Magnetic moments of Co11Zn6B6 (Pmmm)

The starting structure is that of Ir11Zn6B6 (Pmmm), with Ir replaced by Co.

Method
VASP relaxed the atoms and the lattice in PBE, with PBE PAW potentials (B, Co, Zn), a 520 eV cutoff, Gaussian smearing of 0.1 eV and 10×3×3 k-points along the computed cell's own vectors. The spins are collinear and spin–orbit coupling is left out, so no moment has an orbital part. An atom's moment is the part within a sphere round it, so the atoms' moments needn't add up to the cell's.

Computing times, on virtual CPUs of a shared server
Method | k-points | Work | Runs | Total CPU time
PBE (VASP) | 10×3×3 | 1 cell of 23 atoms, relaxed | 4 | 4.1 h
A total includes any relaxation, mostly from another method's geometry, and further runs for band edges, spin states, other properties or references, whose cells and meshes can differ.

The PBE formation energy is against the pure elements, each relaxed by the same method, and has no fitted corrections. In a test on known compounds, such values lay typically 0.05 eV per atom from measured enthalpies, and over 0.18 in one case of ten. It doesn't show whether the crystal is stable against other compounds.

Structure
The crystal is orthorhombic, Pmmm (No. 47), with a = 2.692 Å, b = 7.984 Å, c = 10.719 Å. These and the sites are of the conventional cell, and the computed one has 23 atoms.

Element | Site | Position | Spin moment in PBE (μB)
B | 2o | 1/2, 0.1920, 0 | 0.00
B | 4v | 1/2, 0.3173, 0.2671 | 0.00
Co | 1a | 0, 0, 0 | 0.00
Co | 2r | 0, 1/2, 0.3128 | 0.00
Co | 4u | 0, 0.2816, 0.1244 | 0.00
Co | 4u | 0, 0.1739, 0.3513 | 0.00
Zn | 1d | 1/2, 0, 1/2 | 0.00
Zn | 1f | 1/2, 1/2, 0 | 0.00
Zn | 2p | 1/2, 0.3465, 1/2 | 0.00
Zn | 2s | 1/2, 0, 0.1997 | 0.00

Results
Net spin moment of the 23-atom cell: PBE gives 0.00 μB
Formation energy: PBE gives −0.183 eV/atom
Volume: PBE gives 10.02 Å³ per atom

In PBE the state given has no atom with a moment of 0.1 μB or more, and no gap or one of under 0.1 eV. Its spins started with sizes of 2.5 μB on Co. The crystal was first relaxed from a start with parallel spins, and two other patterns of signs were then tried at that geometry. Both ended with much the same moments as the first. An order that wasn't tried may lie lower. The relaxation kept the symmetry of the atoms and their starting spins. Any distortions of under 0.02 Å were then averaged out.